Relaxed structures: Pb2Cd2S3Te

In Pb2Cd2S3Te, every Cd atom was replaced by Mn or Zn. Each began in the structure of Pb2Cd2S3Te, and the atoms and the lattice relaxed within its symmetry.

Pb2Cd2S3Te (Pm), relaxed in HSE06 (our DFT code):
{"group": "Pm", "cell": {"a": 7.429, "b": 4.313, "c": 7.644, "beta": 92.91}, "sites": [["Cd", "1a", 0.8756, 0, 0.9481], ["Cd", "1b", 0.6256, 0.5, 0.5026], ["Pb", "1a", 0.1096, 0, 0.5492], ["Pb", "1b", 0.4144, 0.5, 0.0592], ["S", "1a", 0.2148, 0, 0.92], ["S", "1b", 0.2875, 0.5, 0.422], ["S", "1b", 0.7358, 0.5, 0.8161], ["Te", "1a", 0.7367, 0, 0.2909]]}

Pb2Cd2S3Te (Pm), relaxed in SCAN+rVV10 (VASP):
{"group": "Pm", "cell": {"a": 7.232, "b": 4.245, "c": 7.679, "beta": 91.13}, "sites": [["Cd", "1a", 0.8809, 0, 0.951], ["Cd", "1b", 0.6162, 0.5, 0.505], ["Pb", "1a", 0.0929, 0, 0.5555], ["Pb", "1b", 0.4219, 0.5, 0.0592], ["S", "1a", 0.2277, 0, 0.9167], ["S", "1b", 0.2756, 0.5, 0.419], ["S", "1b", 0.743, 0.5, 0.8094], ["Te", "1a", 0.7418, 0, 0.2921]]}

Pb2Mn2S3Te (Pm), spin-polarized, not the ground state, relaxed in PBEsol (our DFT code):
{"group": "Pm", "cell": {"a": 7.162, "b": 4.161, "c": 7.325, "beta": 91.2}, "sites": [["Mn", "1a", 0.9376, 0, 0.8729], ["Mn", "1b", 0.503, 0.5, 0.6202], ["Pb", "1a", 0.5545, 0, 0.095], ["Pb", "1b", 0.0556, 0.5, 0.4199], ["S", "1a", 0.939, 0, 0.1915], ["S", "1b", 0.4385, 0.5, 0.307], ["S", "1b", 0.7972, 0.5, 0.7681], ["Te", "1a", 0.2826, 0, 0.7256]]}

Pb2Mn2S3Te (Pm), spin-polarized, not the ground state, relaxed in r2SCAN (our DFT code):
{"group": "Pm", "cell": {"a": 7.298, "b": 4.222, "c": 7.46, "beta": 91.9}, "sites": [["Mn", "1a", 0.94, 0, 0.8701], ["Mn", "1b", 0.5011, 0.5, 0.6235], ["Pb", "1a", 0.5526, 0, 0.1024], ["Pb", "1b", 0.057, 0.5, 0.4126], ["S", "1a", 0.9373, 0, 0.192], ["S", "1b", 0.4372, 0.5, 0.3065], ["S", "1b", 0.7984, 0.5, 0.7645], ["Te", "1a", 0.2843, 0, 0.7284]]}

Pb2Mn2S3Te (Pm), spin-polarized, not the ground state, relaxed in r2SCAN+rVV10 (our DFT code):
{"group": "Pm", "cell": {"a": 7.284, "b": 4.185, "c": 7.383, "beta": 91.35}, "sites": [["Mn", "1a", 0.9414, 0, 0.8725], ["Mn", "1b", 0.5032, 0.5, 0.6194], ["Pb", "1a", 0.5541, 0, 0.0966], ["Pb", "1b", 0.0562, 0.5, 0.4171], ["S", "1a", 0.9368, 0, 0.1958], ["S", "1b", 0.4346, 0.5, 0.3024], ["S", "1b", 0.7967, 0.5, 0.7669], ["Te", "1a", 0.2851, 0, 0.7293]]}

Pb2Mn2S3Te (Pm), spin-polarized, not the ground state, relaxed in HISS (our DFT code):
{"group": "Pm", "cell": {"a": 7.381, "b": 4.224, "c": 7.419, "beta": 92.15}, "sites": [["Mn", "1a", 0.9427, 0, 0.872], ["Mn", "1b", 0.5029, 0.5, 0.623], ["Pb", "1a", 0.5522, 0, 0.1046], ["Pb", "1b", 0.0588, 0.5, 0.4129], ["S", "1a", 0.9302, 0, 0.1999], ["S", "1b", 0.4333, 0.5, 0.3003], ["S", "1b", 0.8024, 0.5, 0.7591], ["Te", "1a", 0.2855, 0, 0.7283]]}

Pb2Zn2S3Te (Pm), relaxed in PBEsol (our DFT code):
{"group": "Pm", "cell": {"a": 6.399, "b": 4.119, "c": 7.793, "beta": 92.88}, "sites": [["Pb", "1a", 0.4874, 0, 0.1042], ["Pb", "1b", 0.9995, 0.5, 0.3841], ["S", "1a", 0.0627, 0, 0.1545], ["S", "1b", 0.5588, 0.5, 0.3403], ["S", "1b", 0.7464, 0.5, 0.8415], ["Te", "1a", 0.2407, 0, 0.6705], ["Zn", "1a", 0.9267, 0, 0.8729], ["Zn", "1b", 0.4859, 0.5, 0.632]]}

Pb2Zn2S3Te (Pm), relaxed in r2SCAN (our DFT code):
{"group": "Pm", "cell": {"a": 6.514, "b": 4.139, "c": 7.867, "beta": 93.0}, "sites": [["Pb", "1a", 0.4825, 0, 0.1087], ["Pb", "1b", 0.996, 0.5, 0.3832], ["S", "1a", 0.062, 0, 0.1538], ["S", "1b", 0.5594, 0.5, 0.3417], ["S", "1b", 0.7512, 0.5, 0.8357], ["Te", "1a", 0.243, 0, 0.6719], ["Zn", "1a", 0.9283, 0, 0.8712], ["Zn", "1b", 0.4856, 0.5, 0.6338]]}

Pb2Zn2S3Te (Pm), relaxed in r2SCAN+rVV10 (our DFT code):
{"group": "Pm", "cell": {"a": 6.481, "b": 4.118, "c": 7.794, "beta": 92.72}, "sites": [["Pb", "1a", 0.4826, 0, 0.1037], ["Pb", "1b", 0.994, 0.5, 0.3871], ["S", "1a", 0.0614, 0, 0.1561], ["S", "1b", 0.5585, 0.5, 0.3391], ["S", "1b", 0.7516, 0.5, 0.8358], ["Te", "1a", 0.2446, 0, 0.6732], ["Zn", "1a", 0.9287, 0, 0.8727], ["Zn", "1b", 0.4867, 0.5, 0.6323]]}

Pb2Zn2S3Te (Pm), relaxed in SCAN+rVV10 (VASP):
{"group": "Pm", "cell": {"a": 6.495, "b": 4.103, "c": 7.784, "beta": 92.94}, "sites": [["Pb", "1a", 0.4812, 0, 0.1049], ["Pb", "1b", 0.9931, 0.5, 0.3867], ["S", "1a", 0.0623, 0, 0.1554], ["S", "1b", 0.5591, 0.5, 0.3403], ["S", "1b", 0.7529, 0.5, 0.8348], ["Te", "1a", 0.2444, 0, 0.6731], ["Zn", "1a", 0.9291, 0, 0.8711], ["Zn", "1b", 0.4859, 0.5, 0.6337]]}

Pb2Zn2S3Te (Pm), relaxed in HISS (our DFT code):
{"group": "Pm", "cell": {"a": 6.501, "b": 4.13, "c": 7.854, "beta": 93.1}, "sites": [["Pb", "1a", 0.4809, 0, 0.1115], ["Pb", "1b", 0.9966, 0.5, 0.3811], ["S", "1a", 0.0636, 0, 0.1549], ["S", "1b", 0.5598, 0.5, 0.3407], ["S", "1b", 0.7513, 0.5, 0.8365], ["Te", "1a", 0.2418, 0, 0.6699], ["Zn", "1a", 0.9286, 0, 0.8709], ["Zn", "1b", 0.4854, 0.5, 0.6346]]}

Pb2Zn2S3Te (Pm), held on the lattice of Pb2Cd2S3Te, relaxed in HSE06 (our DFT code):
{"group": "Pm", "cell": {"a": 7.429, "b": 4.315, "c": 7.644, "beta": 92.94}, "sites": [["Pb", "1a", 0.121, 0, 0.553], ["Pb", "1b", 0.3896, 0.5, 0.0692], ["S", "1a", 0.1753, 0, 0.9426], ["S", "1b", 0.3211, 0.5, 0.439], ["S", "1b", 0.7538, 0.5, 0.7922], ["Te", "1a", 0.7407, 0, 0.2893], ["Zn", "1a", 0.8544, 0, 0.9297], ["Zn", "1b", 0.6442, 0.5, 0.4929]]}

Pb2Zn2S3Te (Pm), held on the lattice of Pb2Cd2S3Te, relaxed in PBEsol (our DFT code):
{"group": "Pm", "cell": {"a": 7.252, "b": 4.262, "c": 7.582, "beta": 91.9}, "sites": [["Pb", "1a", 0.1128, 0, 0.5588], ["Pb", "1b", 0.4007, 0.5, 0.0679], ["S", "1a", 0.1799, 0, 0.9387], ["S", "1b", 0.3191, 0.5, 0.4413], ["S", "1b", 0.7531, 0.5, 0.7915], ["Te", "1a", 0.7367, 0, 0.2847], ["Zn", "1a", 0.856, 0, 0.9314], ["Zn", "1b", 0.6418, 0.5, 0.4937]]}

Pb2Zn2S3Te (Pm), held on the lattice of Pb2Cd2S3Te, relaxed in r2SCAN (our DFT code):
{"group": "Pm", "cell": {"a": 7.358, "b": 4.298, "c": 7.676, "beta": 91.9}, "sites": [["Pb", "1a", 0.117, 0, 0.5562], ["Pb", "1b", 0.3905, 0.5, 0.068], ["S", "1a", 0.1747, 0, 0.9439], ["S", "1b", 0.3218, 0.5, 0.4407], ["S", "1b", 0.7544, 0.5, 0.789], ["Te", "1a", 0.7443, 0, 0.2891], ["Zn", "1a", 0.8531, 0, 0.9294], ["Zn", "1b", 0.6442, 0.5, 0.4917]]}

Pb2Zn2S3Te (Pm), held on the lattice of Pb2Cd2S3Te, relaxed in r2SCAN+rVV10 (our DFT code):
{"group": "Pm", "cell": {"a": 7.241, "b": 4.259, "c": 7.662, "beta": 91.04}, "sites": [["Pb", "1a", 0.1111, 0, 0.56], ["Pb", "1b", 0.3973, 0.5, 0.0665], ["S", "1a", 0.1793, 0, 0.9414], ["S", "1b", 0.3185, 0.5, 0.4416], ["S", "1b", 0.7535, 0.5, 0.7884], ["Te", "1a", 0.7443, 0, 0.2865], ["Zn", "1a", 0.8536, 0, 0.9316], ["Zn", "1b", 0.6422, 0.5, 0.4919]]}

Pb2Zn2S3Te (Pm), held on the lattice of Pb2Cd2S3Te, relaxed in HISS (our DFT code):
{"group": "Pm", "cell": {"a": 7.369, "b": 4.277, "c": 7.636, "beta": 92.4}, "sites": [["Pb", "1a", 0.1189, 0, 0.5532], ["Pb", "1b", 0.3877, 0.5, 0.0692], ["S", "1a", 0.1747, 0, 0.9464], ["S", "1b", 0.3206, 0.5, 0.4386], ["S", "1b", 0.7555, 0.5, 0.7896], ["Te", "1a", 0.7445, 0, 0.2909], ["Zn", "1a", 0.8536, 0, 0.9281], ["Zn", "1b", 0.6445, 0.5, 0.4921]]}
